Relaxed structures: Al3BP3Sb

In Al3BP3Sb, one Sb atom in 4 was replaced by Se, Sn or Te. All runs used one cell of 32 atoms, in which the atoms and the lattice relaxed.

Se substituting for Sb in Al3BP3Sb (Amm2), 1 in 4, relaxed in r2SCAN (VASP):
{"group": "Cmm2", "cell": {"a": 7.687, "b": 15.158, "c": 10.888}, "sites": [["Al", "4c", 0.25, 0.25, 0.4986], ["Al", "4d", 0.249, 0, 0.9983], ["Al", "4e", 0, 0.1151, 0.2602], ["Al", "4e", 0, 0.1373, 0.7588], ["Al", "4e", 0, 0.373, 0.7558], ["Al", "4e", 0, 0.3843, 0.2588], ["B", "4c", 0.25, 0.25, 0.984], ["B", "4d", 0.2342, 0, 0.4832], ["P", "2a", 0, 0, 0.1217], ["P", "2b", 0, 0.5, 0.1204], ["P", "4e", 0, 0.2548, 0.6212], ["P", "8f", 0.2491, 0.363, 0.8834], ["P", "8f", 0.2497, 0.3886, 0.3868], ["Sb", "2a", 0, 0, 0.6123], ["Sb", "4e", 0, 0.2493, 0.1076], ["Se", "2b", 0, 0.5, 0.612]]}

Se substituting for Sb in Al3BP3Sb (Amm2), 1 in 4, relaxed in PBEsol (VASP):
{"group": "Cmm2", "cell": {"a": 7.657, "b": 15.135, "c": 10.86}, "sites": [["Al", "4c", 0.25, 0.25, 0.4966], ["Al", "4d", 0.2492, 0, 0.9968], ["Al", "4e", 0, 0.1145, 0.2613], ["Al", "4e", 0, 0.1375, 0.7588], ["Al", "4e", 0, 0.3725, 0.7555], ["Al", "4e", 0, 0.3841, 0.2585], ["B", "4c", 0.25, 0.25, 0.9845], ["B", "4d", 0.2427, 0, 0.4873], ["P", "2a", 0, 0, 0.1209], ["P", "2b", 0, 0.5, 0.1196], ["P", "4e", 0, 0.2547, 0.62], ["P", "8f", 0.2487, 0.3896, 0.388], ["P", "8f", 0.249, 0.3622, 0.8841], ["Sb", "2a", 0, 0, 0.6119], ["Sb", "4e", 0, 0.2487, 0.1073], ["Se", "2b", 0, 0.5, 0.6065]]}

Sn substituting for Sb in Al3BP3Sb (Amm2), 1 in 4, relaxed in r2SCAN (VASP):
{"group": "Cmm2", "cell": {"a": 7.626, "b": 15.182, "c": 11.074}, "sites": [["Al", "4c", 0.25, 0.25, 0.4983], ["Al", "4d", 0.2498, 0, 0.9979], ["Al", "4e", 0, 0.1164, 0.2562], ["Al", "4e", 0, 0.1351, 0.759], ["Al", "4e", 0, 0.368, 0.7606], ["Al", "4e", 0, 0.3844, 0.2579], ["B", "4c", 0.25, 0.25, 0.9872], ["B", "4d", 0.2497, 0, 0.4828], ["P", "2a", 0, 0, 0.1209], ["P", "2b", 0, 0.5, 0.121], ["P", "4e", 0, 0.2514, 0.6214], ["P", "8f", 0.2488, 0.1119, 0.3847], ["P", "8f", 0.2496, 0.1388, 0.8866], ["Sb", "2a", 0, 0, 0.6077], ["Sb", "4e", 0, 0.2506, 0.1085], ["Sn", "2b", 0, 0.5, 0.6057]]}

Sn substituting for Sb in Al3BP3Sb (Amm2), 1 in 4, relaxed in PBEsol (VASP):
{"group": "Cmm2", "cell": {"a": 7.607, "b": 15.141, "c": 11.064}, "sites": [["Al", "4c", 0.25, 0.25, 0.4973], ["Al", "4d", 0.2498, 0, 0.9966], ["Al", "4e", 0, 0.1164, 0.2562], ["Al", "4e", 0, 0.1354, 0.759], ["Al", "4e", 0, 0.3685, 0.7606], ["Al", "4e", 0, 0.3845, 0.2581], ["B", "4c", 0.25, 0.25, 0.9879], ["B", "4d", 0.249, 0, 0.4837], ["P", "2a", 0, 0, 0.1201], ["P", "2b", 0, 0.5, 0.1202], ["P", "4e", 0, 0.2517, 0.6208], ["P", "8f", 0.2486, 0.1111, 0.3856], ["P", "8f", 0.2496, 0.1396, 0.8872], ["Sb", "2a", 0, 0, 0.6073], ["Sb", "4e", 0, 0.2507, 0.108], ["Sn", "2b", 0, 0.5, 0.6045]]}

Te substituting for Sb in Al3BP3Sb (Amm2), 1 in 4, relaxed in r2SCAN (VASP):
{"group": "Cmm2", "cell": {"a": 7.691, "b": 15.271, "c": 10.92}, "sites": [["Al", "4c", 0.25, 0.25, 0.4965], ["Al", "4d", 0.2497, 0, 0.9976], ["Al", "4e", 0, 0.1151, 0.2583], ["Al", "4e", 0, 0.1359, 0.7582], ["Al", "4e", 0, 0.3633, 0.7627], ["Al", "4e", 0, 0.3845, 0.2581], ["B", "4c", 0.25, 0.25, 0.9863], ["B", "4d", 0.2387, 0, 0.4819], ["P", "2a", 0, 0, 0.1204], ["P", "2b", 0, 0.5, 0.1202], ["P", "4e", 0, 0.2518, 0.6197], ["P", "8f", 0.2488, 0.1381, 0.8855], ["P", "8f", 0.2498, 0.1117, 0.3851], ["Sb", "2a", 0, 0, 0.6105], ["Sb", "4e", 0, 0.2498, 0.1091], ["Te", "2b", 0, 0.5, 0.6099]]}

Te substituting for Sb in Al3BP3Sb (Amm2), 1 in 4, relaxed in PBEsol (VASP):
{"group": "Cmm2", "cell": {"a": 7.671, "b": 15.246, "c": 10.895}, "sites": [["Al", "4c", 0.25, 0.25, 0.4945], ["Al", "4d", 0.2497, 0, 0.9958], ["Al", "4e", 0, 0.1147, 0.2587], ["Al", "4e", 0, 0.1364, 0.7582], ["Al", "4e", 0, 0.3626, 0.7629], ["Al", "4e", 0, 0.3849, 0.2581], ["B", "4c", 0.25, 0.25, 0.9873], ["B", "4d", 0.241, 0, 0.4838], ["P", "2a", 0, 0, 0.1193], ["P", "2b", 0, 0.5, 0.1188], ["P", "4e", 0, 0.2518, 0.6182], ["P", "8f", 0.2486, 0.1392, 0.8863], ["P", "8f", 0.2499, 0.3893, 0.3859], ["Sb", "2a", 0, 0, 0.6107], ["Sb", "4e", 0, 0.2497, 0.1091], ["Te", "2b", 0, 0.5, 0.6094]]}
